Crystal record: ScRuFe2O6 (R3)

ScRuFe2O6 was derived from BiRuFe2O6 (R3; itself made from BiFeO3 by substitution) by replacing Bi by Sc.

Method
PBE: plane-wave DFT, gave the structure
SevenNet-l3i5: machine-learned potential, relaxed for itself

Computing times, on virtual CPUs of a shared Intel Xeon (Granite Rapids) server
Method | k-points | One run
PBE | 7×7×7 | 90 s on 4 CPUs
SevenNet-l3i5 | n/a | under 1 s on 1 CPU
One run is the wall time to compute the 10-atom cell from scratch, at fixed geometry with those k-points, plus any analysis of its bands, orbitals and charges, which differs between methods.

PBE often misses the gap of magnetic compounds like this one. Bulk ScRuFe2O6 was computed with one antiparallel order, which can lower its symmetry. At its relaxed geometry under PBE, the parallel order ends about 180 meV per magnetic atom higher, and no other order was tried.

Properties
Property | Method and value
Volume per atom (Å³) | SevenNet-l3i5 gives 11.31
Bulk modulus (GPa) | SevenNet-l3i5 gives 171

r2SCAN in a DFT program has no result, as its electronic state failed the program's own checks. The hybrid HSE06 in a DFT program has no result, as its electronic state failed the program's own checks.

Stability
At 0 K, SevenNet-l3i5 finds no imaginary vibration in a supercell of 80 atoms.

Structure
The crystal is trigonal (R3). Its primitive cell in extended XYZ format, in Å:
10
Lattice="2.5575 1.4766 4.759 -2.5575 1.4766 4.759 0 -2.9531 4.759" pbc="T T T"
O -1.821 0.122 6.37
O 1.016 1.516 6.37
O 0.805 -1.638 6.37
O -0.812 1.398 8.772
O 1.616 0.005 8.772
O -0.804 -1.402 8.772
Fe 0 0 3.213
Fe 0 0 10.212
Ru 0 0 0.294
Sc 0 0 7.298